Crystal record: LiCrSe2 (R-3m)

The starting structure is a calculated one from the Alexandria database (agm002218710).

Structure relaxed by r2SCAN in the program VASP. Also run on that structure: the hybrid HSE06 (VASP) and r2SCAN+SOC (VASP). Relaxed separately: PBEsol (VASP).

Computing times, on virtual CPUs of a shared Intel Xeon server
Method | k-points | One run
r2SCAN (VASP) | 12×12×12 | not given
r2SCAN (GPAW) | 12×12×12 | 9.9 min on 8 CPUs
PBEsol (VASP) | 12×12×12 | not given
MS2 (GPAW) | 12×12×12 | 18 min on 6 CPUs
r2SCAN+SOC (VASP) | 12×12×12 | not given
OFR2 (VASP) | 12×12×12 | not given
HSE06 (VASP) | 7×7×7 | not given
HSE03 (VASP) | 4×4×4 | not given
RPA@PBEsol (VASP) | n/a | not given
PBEsol+DMFT (w2dynamics) | 12×12×12 | not given
One run is the wall time to compute the 4-atom cell from scratch, at fixed geometry with those k-points, plus any analysis of its bands, orbitals and charges, which differs between methods. Semilocal runs correct the energies, forces and stresses of HSE03 (VASP) for a coarse k-mesh, and a single run's time leaves them out. The RPA's time for a cell covers about twenty starts of its program, on the primitive cell and several k-meshes, which count as one run. DMFT's k-points and times are for primitive cells, which can have fewer atoms, and one run covers its bands and all the iterations of its loop.

Bulk LiCrSe2 was computed with parallel spins. At its relaxed geometry under PBEsol, the lower of two antiparallel starts ends within 15 meV per magnetic atom, so the true order is left open.

The crystal is trigonal, R-3m (No. 166, hexagonal axes), with a = 3.695 Å, c = 18.743 Å. Its sites are Li 3a (0, 0, 0); Cr 3b (0, 0, 1/2); Se 6c (0, 0, 0.2416). Li has 6 Se at 2.74 Å; Cr has 6 Se at 2.55 Å.

At 0 K, PBEsol finds no imaginary vibration at the zone centre. The RPA's numerical error is about 5 meV per atom in a crystal with a clear gap and 15 in one without (40 in a magnetic metal), or at times three times that, so it doesn't resolve smaller differences. Its formation energies count from magnetic elements whose own energies can be 0.1 to 0.2 eV per atom off. In RPA@PBEsol (VASP), at the r2SCAN geometry and so with some strain energy, this crystal's formation energy from the elements is −1.009 eV/atom.

Property | r2SCAN | HSE06 | PBEsol | r2SCAN+SOC
Band gap (eV) | 0.93 | 1.35 | 0.69 | 0.78
Formation energy (eV/atom) | −1.105 | n/a | −0.794 | n/a
Spin moment per atom (μB) | 0.75 | 0.75 | 0.75 | 0.75
Volume per atom (Å³) | 18.46 | n/a | 17.85 | n/a
Bulk modulus (GPa) | n/a | n/a | 56 | n/a
Harmonic-mean electron mass (m_e) | 0.841 | n/a | 0.797 | n/a

In r2SCAN the valence edge is mainly Se p; the conduction edge is mainly Cr d. Dynamical mean-field theory (PBEsol+DMFT in w2dynamics; U = 4.5 eV and J = 0.7 eV on Cr d; a static U of 3 eV on Se p) describes the paramagnet at 600 K. Such results depend on U and J, and a gap is typically 0.6 eV off. The paramagnet is an insulator, whose states are 53% Cr d just below the gap and 60% just above. It has a gap of about 1.1 eV and unscreened d moments of up to 3.2 μB.

A sample of this composition has been made, with a cell that fits P-3m1 (Nocerino et al., 2022).